Relaxed structures: KNO2

In KNO2, every K atom was replaced by Li, Na or Cs. Each began in the structure of KNO2, and the atoms and the lattice relaxed within its symmetry.

KNO2 (Cm), relaxed in r2SCAN (VASP):
{"group": "Cm", "cell": {"a": 7.425, "b": 5.809, "c": 4.027, "beta": 122.47}, "sites": [["K", "2a", 0.4962, 0.5, 0.0178], ["N", "2a", 0.0288, 0.5, 0.553], ["O", "4b", 0.4202, 0.1838, 0.4422]]}

KNO2 (Cm), relaxed in MS-B86bl (VASP):
{"group": "Cm", "cell": {"a": 7.802, "b": 5.961, "c": 4.292, "beta": 123.27}, "sites": [["K", "2a", 0.0035, 0, 0.0261], ["N", "2a", 0.4732, 0, 0.4952], ["O", "4b", 0.0789, 0.3195, 0.6015]]}

KNO2 (Cm), relaxed in HSE06 (VASP):
{"group": "Cm", "cell": {"a": 7.544, "b": 5.826, "c": 4.125, "beta": 123.03}, "sites": [["K", "2a", 0.4948, 0.5, 0.0171], ["N", "2a", 0.0275, 0.5, 0.5499], ["O", "4b", 0.4216, 0.1817, 0.4441]]}

KNO2 (Cm), relaxed in LDA (SIESTA):
{"group": "Cm", "cell": {"a": 7.171, "b": 5.674, "c": 3.89, "beta": 122.43}, "sites": [["K", "2a", 0.4963, 0.5, 0.018], ["N", "2a", 0.0321, 0.5, 0.5565], ["O", "4b", 0.4185, 0.1888, 0.4404]]}

LiNO2 (Imm2), relaxed in r2SCAN (VASP):
{"group": "Imm2", "cell": {"a": 3.13, "b": 5.052, "c": 5.025}, "sites": [["Li", "2a", 0, 0, 0.0191], ["N", "2a", 0, 0, 0.5707], ["O", "4d", 0, 0.2091, 0.4327]]}

LiNO2 (Imm2), relaxed in MS-B86bl (VASP):
{"group": "Imm2", "cell": {"a": 3.341, "b": 5.193, "c": 5.102}, "sites": [["Li", "2a", 0, 0, 0.0204], ["N", "2a", 0, 0, 0.4761], ["O", "4d", 0, 0.2049, 0.6139]]}

LiNO2 (Imm2), relaxed in LDA (SIESTA):
{"group": "Imm2", "cell": {"a": 3.047, "b": 5.002, "c": 4.9}, "sites": [["Li", "2a", 0, 0, 0.024], ["N", "2a", 0, 0, 0.5727], ["O", "4d", 0, 0.2115, 0.4293]]}

NaNO2 (Imm2), relaxed in r2SCAN (VASP):
{"group": "Imm2", "cell": {"a": 3.464, "b": 5.381, "c": 5.493}, "sites": [["N", "2a", 0, 0, 0.4842], ["Na", "2a", 0, 0, 0.0214], ["O", "4d", 0, 0.1975, 0.6094]]}

NaNO2 (Imm2), relaxed in MS-B86bl (VASP):
{"group": "Imm2", "cell": {"a": 3.693, "b": 5.491, "c": 5.716}, "sites": [["N", "2a", 0, 0, 0.5563], ["Na", "2a", 0, 0, 0.0303], ["O", "4d", 0, 0.195, 0.4343]]}

CsNO2 (Cm), relaxed in PBEsol (VASP) (doubtful: two programs disagree under PBEsol):
{"group": "Cm", "cell": {"a": 7.634, "b": 5.915, "c": 4.777, "beta": 117.84}, "sites": [["Cs", "2a", 0.0034, 0, 0.051], ["N", "2a", 0.4957, 0, 0.4565], ["O", "4b", 0.0677, 0.3188, 0.6085]]}

CsNO2 (Cm), relaxed in HSE06 (VASP):
{"group": "Cm", "cell": {"a": 7.938, "b": 6.074, "c": 4.793, "beta": 118.73}, "sites": [["Cs", "2a", 0.0048, 0, 0.0461], ["N", "2a", 0.4909, 0, 0.4648], ["O", "4b", 0.0694, 0.3253, 0.6067]]}

CsNO2 (Cm), relaxed in LDA (SIESTA):
{"group": "Cm", "cell": {"a": 7.098, "b": 5.52, "c": 4.827, "beta": 117.51}, "sites": [["Cs", "2a", 0.001, 0, 0.0599], ["N", "2a", 0.0069, 0.5, 0.4488], ["O", "4b", 0.0633, 0.3054, 0.6079]]}
